Relaxed structures: GeSi4O10

In GeSi4O10, one O atom in 20 (site 3 of 7) was replaced by N, F or S. All runs used one cell of 30 atoms, in which the atoms and the lattice relaxed.

GeSi4O10 (Cm), relaxed in HSE06:
{"group": "Cm", "cell": {"a": 13.975, "b": 7.276, "c": 7.261, "beta": 119.85}, "sites": [["Ge", "2a", 0.2237, 0, 0.4209], ["O", "2a", 0.0725, 0, 0.9102], ["O", "2a", 0.0797, 0, 0.2788], ["O", "2a", 0.2337, 0.5, 0.7262], ["O", "2a", 0.2722, 0, 0.2426], ["O", "4b", 0.2312, 0.1805, 0.8945], ["O", "4b", 0.2711, 0.1958, 0.5743], ["O", "4b", 0.4188, 0.3206, 0.9513], ["Si", "2a", 0.2025, 0, 0.985], ["Si", "2a", 0.498, 0.5, 0.0239], ["Si", "4b", 0.2878, 0.2966, 0.7861]]}

GeSi4O10 (Cm), relaxed in PBEsol:
{"group": "Cm", "cell": {"a": 13.989, "b": 7.299, "c": 7.245, "beta": 119.88}, "sites": [["Ge", "2a", 0.2254, 0, 0.4217], ["O", "2a", 0.0703, 0, 0.9092], ["O", "2a", 0.0806, 0, 0.2856], ["O", "2a", 0.2331, 0.5, 0.7218], ["O", "2a", 0.2735, 0, 0.2408], ["O", "4b", 0.2275, 0.181, 0.8878], ["O", "4b", 0.2753, 0.1972, 0.5742], ["O", "4b", 0.4188, 0.3195, 0.9582], ["Si", "2a", 0.2004, 0, 0.9814], ["Si", "2a", 0.4978, 0.5, 0.0285], ["Si", "4b", 0.2879, 0.2967, 0.7853]]}

GeSi4O10 (Cm), relaxed in r2SCAN:
{"group": "Cm", "cell": {"a": 13.952, "b": 7.28, "c": 7.234, "beta": 119.85}, "sites": [["Ge", "2a", 0.2254, 0, 0.4218], ["O", "2a", 0.0708, 0, 0.9101], ["O", "2a", 0.081, 0, 0.2837], ["O", "2a", 0.2337, 0.5, 0.7232], ["O", "2a", 0.2725, 0, 0.2402], ["O", "4b", 0.2283, 0.1805, 0.8887], ["O", "4b", 0.2744, 0.1961, 0.575], ["O", "4b", 0.4185, 0.3205, 0.9566], ["Si", "2a", 0.2006, 0, 0.9816], ["Si", "2a", 0.4978, 0.5, 0.0278], ["Si", "4b", 0.2878, 0.2966, 0.7855]]}

GeSi4O10 (Cm), relaxed in r2SCAN+D3(BJ):
{"group": "Cm", "cell": {"a": 13.797, "b": 7.279, "c": 7.144, "beta": 119.9}, "sites": [["Ge", "2a", 0.2316, 0, 0.4245], ["O", "2a", 0.0659, 0, 0.91], ["O", "2a", 0.0855, 0, 0.2964], ["O", "2a", 0.2335, 0.5, 0.7136], ["O", "2a", 0.2734, 0, 0.2323], ["O", "4b", 0.2199, 0.1805, 0.8718], ["O", "4b", 0.2839, 0.1961, 0.5789], ["O", "4b", 0.4172, 0.3205, 0.9719], ["Si", "2a", 0.1955, 0, 0.9713], ["Si", "2a", 0.4973, 0.5, 0.0395], ["Si", "4b", 0.2876, 0.2968, 0.7836]]}

N substituting for O (site 3 of 7) in GeSi4O10 (Cm), 1 in 20, spin-polarized, relaxed in HSE06:
30
Lattice="0 -7.2817 0 -7.1643 3.6408 0.0413 0.3677 -3.6408 -12.4274" pbc="T T T"
Ge -3.715 -7.282 -12.275
N -6.771 0 -10.828
O -4.011 -7.282 -10.566
Si -5.422 0 -9.756
O -5.503 -5.956 -8.85
O -5.503 -1.325 -8.85
O -6.203 -3.641 -7.811
Si -5.63 -5.12 -7.484
Si -5.63 -2.162 -7.484
O -1.852 -3.641 -6.923
O -4.165 -4.947 -6.807
O -4.165 -2.335 -6.807
O -6.608 -1.426 -6.439
O -6.608 1.426 -6.439
Si -3.35 -3.641 -6.305
Ge -0.326 -3.641 -6.083
O -3.238 -3.641 -4.69
O -0.627 -3.641 -4.373
Si -2.049 -3.641 -3.593
O -2.173 -4.956 -2.678
O -2.173 -2.326 -2.678
O -2.815 0 -1.617
Si -2.242 -5.797 -1.313
Si -2.242 -1.485 -1.313
O -0.745 -5.966 -0.696
O -5.602 -3.641 -0.705
O -0.745 -1.315 -0.696
O -3.191 -5.066 -0.236
O -3.191 -2.216 -0.236
Si -7.121 -3.641 -0.125

N substituting for O (site 3 of 7) in GeSi4O10 (Cm), 1 in 20, spin-polarized, relaxed in PBEsol:
30
Lattice="0 -7.3083 0 -7.1199 3.6541 0.0319 0.3495 -3.6541 -12.3607" pbc="T T T"
Ge -3.658 -7.308 -12.159
N -6.783 0 -10.857
O -4.015 -7.308 -10.451
Si -5.487 0 -9.73
O -5.612 -5.977 -8.82
O -5.612 -1.331 -8.82
O -6.229 -3.654 -7.726
Si -5.62 -5.137 -7.442
Si -5.62 -2.172 -7.442
O -4.095 -4.971 -6.886
O -1.776 -3.654 -6.928
O -4.095 -2.337 -6.886
Si -3.301 -3.654 -6.353
O -6.506 -1.441 -6.299
O -6.506 1.441 -6.299
Ge -0.292 -3.654 -5.995
O -3.264 -3.654 -4.725
O -0.645 -3.654 -4.286
Si -2.115 -3.654 -3.577
O -2.285 -4.978 -2.667
O -2.285 -2.331 -2.667
O -2.836 0 -1.55
Si -2.23 -5.819 -1.291
Si -2.23 -1.489 -1.291
O -0.672 -5.981 -0.809
O -5.479 -3.654 -0.76
O -0.672 -1.327 -0.809
Si -7.023 -3.654 -0.212
O -3.083 -5.09 -0.122
O -3.083 -2.218 -0.122

N substituting for O (site 3 of 7) in GeSi4O10 (Cm), 1 in 20, spin-polarized, relaxed in r2SCAN:
30
Lattice="0 -7.2876 0 -7.1223 3.6438 0.0337 0.3527 -3.6438 -12.3632" pbc="T T T"
Ge -3.672 -7.288 -12.176
N -6.773 0 -10.836
O -4.022 -7.288 -10.476
Si -5.464 0 -9.719
O -5.576 -5.962 -8.814
O -5.576 -1.325 -8.814
O -6.205 -3.644 -7.732
Si -5.61 -5.123 -7.443
Si -5.61 -2.164 -7.443
O -4.103 -4.951 -6.862
O -1.786 -3.644 -6.909
O -4.103 -2.337 -6.862
Si -3.302 -3.644 -6.335
O -6.516 -1.429 -6.33
O -6.516 1.429 -6.33
Ge -0.293 -3.644 -6.007
O -3.246 -3.644 -4.716
O -0.645 -3.644 -4.306
Si -2.097 -3.644 -3.577
O -2.255 -4.959 -2.666
O -2.255 -2.328 -2.666
O -2.826 0 -1.567
Si -2.235 -5.802 -1.299
Si -2.235 -1.486 -1.299
O -0.7 -5.97 -0.778
O -0.7 -1.317 -0.778
O -5.512 -3.644 -0.733
O -3.113 -5.07 -0.161
Si -7.048 -3.644 -0.192
O -3.113 -2.218 -0.161

N substituting for O (site 3 of 7) in GeSi4O10 (Cm), 1 in 20, spin-polarized, relaxed in r2SCAN+D3(BJ):
30
Lattice="0 -7.2892 0 -7.0041 3.6446 0.0262 0.3347 -3.6446 -12.1783" pbc="T T T"
Ge -3.573 -7.289 -11.929
N 0.269 -3.645 -10.789
O -4.01 -7.289 -10.252
Si -5.493 0 -9.578
O -5.659 -5.965 -8.68
O -5.659 -1.324 -8.68
O -6.148 -3.645 -7.536
Si -5.522 -5.123 -7.319
Si -5.522 -2.166 -7.319
O -3.958 -4.951 -6.92
O -3.958 -2.338 -6.92
O -1.636 -3.645 -6.837
Si -3.182 -3.645 -6.355
O -6.286 -1.427 -6.105
O -6.286 1.427 -6.105
Ge -0.206 -3.645 -5.831
O -3.229 -3.645 -4.735
O -0.661 -3.645 -4.157
Si -2.158 -3.645 -3.527
O -2.377 -4.96 -2.629
O -2.377 -2.329 -2.629
O -2.836 0 -1.483
Si -2.221 -5.805 -1.272
Si -2.221 -1.484 -1.272
O -0.642 -5.971 -0.902
O -0.642 -1.318 -0.902
O -5.337 -3.645 -0.762
Si -6.893 -3.645 -0.296
O -2.978 -5.07 -0.052
O -2.978 -2.219 -0.052

F substituting for O (site 3 of 7) in GeSi4O10 (Cm), 1 in 20, spin-polarized, relaxed in HSE06:
30
Lattice="0 -7.3011 0 -7.3034 3.6506 0.0989 0.4847 -3.6506 -11.8685" pbc="T T T"
O -2.08 -8.732 -11.604
Ge -3.197 -7.301 -11.551
O -2.08 -5.87 -11.604
F -6.268 0 -10.636
O -3.792 -7.301 -9.791
Si -5.271 -7.301 -9.259
O -5.756 -5.978 -8.515
O -5.756 -1.324 -8.515
O -6.537 -3.651 -7.536
Si -5.996 -5.129 -7.157
Si -5.996 -2.172 -7.157
O -2.243 -3.651 -6.637
O -4.576 -4.952 -6.39
O -4.576 -2.349 -6.39
O 0.228 -5.069 -6.335
O 0.228 -2.232 -6.335
Si -3.713 -3.651 -5.933
Ge -0.661 -3.651 -5.891
O -3.504 -3.651 -4.336
O -0.879 -3.651 -4.175
Si -2.256 -3.651 -3.302
O -2.315 -4.971 -2.394
O -2.315 -2.33 -2.394
O -2.628 0 -1.229
Si -2.017 -5.812 -1.05
Si -2.017 -1.489 -1.05
O -5.315 -3.651 -1.045
O -0.389 -5.984 -0.909
O -0.389 -1.317 -0.909
Si -6.806 -3.651 -0.633

F substituting for O (site 3 of 7) in GeSi4O10 (Cm), 1 in 20, spin-polarized, relaxed in PBEsol:
30
Lattice="0 -7.3316 0 -7.2836 3.6658 0.1067 0.4955 -3.6658 -11.9183" pbc="T T T"
O -2.066 -8.786 -11.648
Ge -3.185 -7.332 -11.591
O -2.066 -5.878 -11.648
F -6.28 0 -10.672
O -3.78 -7.332 -9.808
Si -5.272 -7.332 -9.284
O -5.782 -5.998 -8.551
O -5.782 -1.333 -8.551
O -6.536 -3.666 -7.552
Si -5.975 -5.148 -7.178
Si -5.975 -2.184 -7.178
O -2.2 -3.666 -6.685
O -4.529 -4.98 -6.444
O -4.529 -2.351 -6.444
O 0.254 -5.104 -6.314
O 0.254 -2.228 -6.314
Si -3.677 -3.666 -5.977
Ge -0.631 -3.666 -5.895
O -3.495 -3.666 -4.368
O -0.846 -3.666 -4.167
Si -2.249 -3.666 -3.32
O -2.326 -4.995 -2.412
O -2.326 -2.336 -2.412
O -2.628 0 -1.257
Si -2.012 -5.837 -1.062
Si -2.012 -1.494 -1.062
O -5.258 -3.666 -0.994
O -0.37 -5.998 -0.93
O -0.37 -1.333 -0.93
Si -6.778 -3.666 -0.619

F substituting for O (site 3 of 7) in GeSi4O10 (Cm), 1 in 20, spin-polarized, relaxed in r2SCAN:
30
Lattice="0 -7.3017 0 -7.2794 3.6509 0.0868 0.4643 -3.6509 -11.8089" pbc="T T T"
O -2.043 -8.723 -11.509
Ge -3.169 -7.302 -11.48
O -2.043 -5.88 -11.509
F -6.236 0 -10.627
O -3.774 -7.302 -9.728
Si -5.269 -7.302 -9.233
O -5.771 -5.977 -8.5
O -5.771 -1.324 -8.5
O -6.548 -3.651 -7.522
Si -6.005 -5.129 -7.14
Si -6.005 -2.173 -7.14
O -2.259 -3.651 -6.616
O -4.585 -4.955 -6.373
O -4.585 -2.347 -6.373
O 0.199 -5.074 -6.297
O 0.199 -2.228 -6.297
Si -3.728 -3.651 -5.911
Ge -0.683 -3.651 -5.857
O -3.528 -3.651 -4.311
O -0.9 -3.651 -4.139
Si -2.284 -3.651 -3.273
O -2.341 -4.974 -2.365
O -2.341 -2.328 -2.365
O -2.616 0 -1.18
O -5.26 -3.651 -1.108
Si -1.996 -5.811 -1.029
Si -1.996 -1.49 -1.029
O -0.365 -5.983 -0.937
O -0.365 -1.318 -0.937
Si -6.75 -3.651 -0.685

F substituting for O (site 3 of 7) in GeSi4O10 (Cm), 1 in 20, spin-polarized, relaxed in r2SCAN+D3(BJ):
30
Lattice="0 -7.2945 0 -7.2327 3.6472 0.0887 0.4654 -3.6472 -11.7306" pbc="T T T"
O -1.966 -8.711 -11.395
Ge -3.096 -7.294 -11.367
O -1.966 -5.878 -11.395
F -6.168 0 -10.589
O -3.726 -7.294 -9.625
Si -5.237 -7.294 -9.175
O -5.765 -5.971 -8.461
O -5.765 -1.324 -8.461
O -6.541 -3.647 -7.487
Si -5.995 -5.122 -7.103
Si -5.995 -2.173 -7.103
O -2.26 -3.647 -6.581
O -4.573 -4.952 -6.341
O -4.573 -2.342 -6.341
O 0.175 -5.074 -6.249
O 0.175 -2.22 -6.249
Si -3.725 -3.647 -5.875
Ge -0.695 -3.647 -5.809
O -3.535 -3.647 -4.275
O -0.909 -3.647 -4.093
Si -2.296 -3.647 -3.234
O -2.353 -4.971 -2.33
O -2.353 -2.323 -2.33
O -5.169 -3.647 -1.13
O -2.584 0 -1.131
O -0.326 -5.976 -0.974
Si -1.959 -5.806 -1.007
Si -1.959 -1.489 -1.007
O -0.326 -1.318 -0.974
Si -6.662 -3.647 -0.72

S substituting for O (site 3 of 7) in GeSi4O10 (Cm), 1 in 20, relaxed in HSE06:
30
Lattice="0 -7.2703 0 -7.1774 3.6351 -0.1021 0.1177 -3.6351 -12.7522" pbc="T T T"
Ge -4.165 -7.27 -12.795
O -4.342 -7.27 -11.076
S -0.311 -3.635 -10.805
Si -5.558 0 -10.019
O -5.436 -5.962 -9.087
O -5.436 -1.308 -9.087
O -6.15 -3.635 -8.067
Si -5.587 -5.116 -7.729
Si -5.587 -2.154 -7.729
O -1.813 -3.635 -7.091
O -4.133 -4.941 -7.029
O -4.133 -2.329 -7.029
O -6.59 -1.425 -6.699
O -6.59 1.425 -6.699
Si -3.328 -3.635 -6.51
Ge -0.305 -3.635 -6.217
O -3.251 -3.635 -4.892
O -0.646 -3.635 -4.515
Si -2.087 -3.635 -3.769
O -2.229 -4.948 -2.855
O -2.229 -2.322 -2.855
O -2.969 0 -1.856
Si -2.411 -5.792 -1.503
Si -2.411 -1.478 -1.503
O -0.976 -5.968 -0.762
O -5.856 -3.635 -0.773
O -0.976 -1.302 -0.762
O -3.445 -5.066 -0.503
O -3.445 -2.205 -0.503
Si -0.209 0 -0.164

S substituting for O (site 3 of 7) in GeSi4O10 (Cm), 1 in 20, relaxed in PBEsol:
30
Lattice="0 -7.2962 0 -7.1516 3.6481 -0.1109 0.1016 -3.6481 -12.7425" pbc="T T T"
Ge -4.094 -7.296 -12.737
O -4.336 -7.296 -11.017
S -0.357 -3.648 -10.892
Si -5.623 0 -10.029
O -5.544 -5.98 -9.089
O -5.544 -1.316 -9.089
O -6.2 -3.648 -8.027
Si -5.608 -5.133 -7.718
Si -5.608 -2.163 -7.718
O -4.104 -4.966 -7.103
O -1.782 -3.648 -7.119
O -4.104 -2.33 -7.103
Si -3.316 -3.648 -6.562
O -6.547 -1.441 -6.61
O -6.547 1.441 -6.61
Ge -0.304 -3.648 -6.171
O -3.293 -3.648 -4.934
O -0.678 -3.648 -4.466
Si -2.156 -3.648 -3.775
O -2.333 -4.969 -2.864
O -2.333 -2.327 -2.864
O -2.981 0 -1.799
Si -2.383 -5.813 -1.492
Si -2.383 -1.483 -1.492
O -0.878 -5.983 -0.881
O -0.878 -1.313 -0.881
O -5.731 -3.648 -0.828
O -3.325 -5.093 -0.386
O -3.325 -2.203 -0.386
Si -0.133 -7.296 -0.25

S substituting for O (site 3 of 7) in GeSi4O10 (Cm), 1 in 20, relaxed in r2SCAN:
30
Lattice="0 -7.2762 0 -7.1368 3.6381 -0.1102 0.1022 -3.6381 -12.718" pbc="T T T"
Ge -4.093 -7.276 -12.715
O -4.344 -7.276 -11.005
S -0.356 -3.638 -10.864
Si -5.607 0 -10.001
O -5.523 -5.968 -9.064
O -5.523 -1.308 -9.064
O -6.171 -3.638 -8.005
Si -5.587 -5.12 -7.702
Si -5.587 -2.157 -7.702
O -4.093 -4.945 -7.088
O -1.771 -3.638 -7.088
O -4.093 -2.331 -7.088
O -6.523 -1.429 -6.607
O -6.523 1.429 -6.607
Si -3.301 -3.638 -6.548
Ge -0.293 -3.638 -6.156
O -3.275 -3.638 -4.927
O -0.682 -3.638 -4.463
Si -2.149 -3.638 -3.766
O -2.324 -4.951 -2.856
O -2.324 -2.325 -2.856
O -2.972 0 -1.799
Si -2.385 -5.797 -1.494
Si -2.385 -1.48 -1.494
O -0.893 -5.973 -0.875
O -0.893 -1.303 -0.875
O -5.734 -3.638 -0.807
O -3.329 -5.071 -0.405
O -3.329 -2.206 -0.405
Si -0.146 0 -0.247

S substituting for O (site 3 of 7) in GeSi4O10 (Cm), 1 in 20, relaxed in r2SCAN+D3(BJ):
30
Lattice="0 -7.2748 0 -7.0379 3.6374 -0.1151 0.0901 -3.6374 -12.5891" pbc="T T T"
Ge -4.023 -7.275 -12.54
O -4.338 -7.275 -10.843
S -0.447 -3.637 -10.825
Si -5.644 0 -9.896
O -5.6 -5.966 -8.957
O -5.6 -1.309 -8.957
O -6.113 -3.637 -7.833
Si -5.498 -5.118 -7.6
Si -5.498 -2.157 -7.6
O -3.942 -4.944 -7.162
O -3.942 -2.331 -7.162
O -1.615 -3.637 -7.039
Si -3.173 -3.637 -6.588
O -6.303 -1.425 -6.404
O -6.303 1.425 -6.404
Ge -0.199 -3.637 -6.008
O -3.244 -3.637 -4.968
O -0.687 -3.637 -4.343
Si -2.195 -3.637 -3.742
O -2.433 -4.95 -2.846
O -2.433 -2.325 -2.846
O -2.998 0 -1.747
Si -2.388 -5.797 -1.485
Si -2.388 -1.478 -1.485
O -0.854 -5.973 -0.978
O -0.854 -1.302 -0.978
O -5.609 -3.637 -0.835
Si -0.131 -7.275 -0.323
O -3.235 -5.072 -0.319
O -3.235 -2.203 -0.319
